Relaxed structures: InGaZnO4

In InGaZnO4, every In atom was replaced by Al or Sc. Each began in the structure of InGaZnO4, and the atoms and the lattice relaxed within its symmetry.

ScGaZnO4 (R3m), held on the lattice of InGaZnO4, relaxed in PBE (VASP):
{"group": "R3m", "cell": {"a": 3.361, "c": 26.151}, "sites": [["Ga", "3a", 0, 0, 0.2141], ["O", "3a", 0, 0, 0.1368], ["O", "3a", 0, 0, 0.291], ["O", "3a", 0, 0, 0.7018], ["O", "3a", 0, 0, 0.8818], ["Sc", "3a", 0, 0, 0.9957], ["Zn", "3a", 0, 0, 0.7788]]}
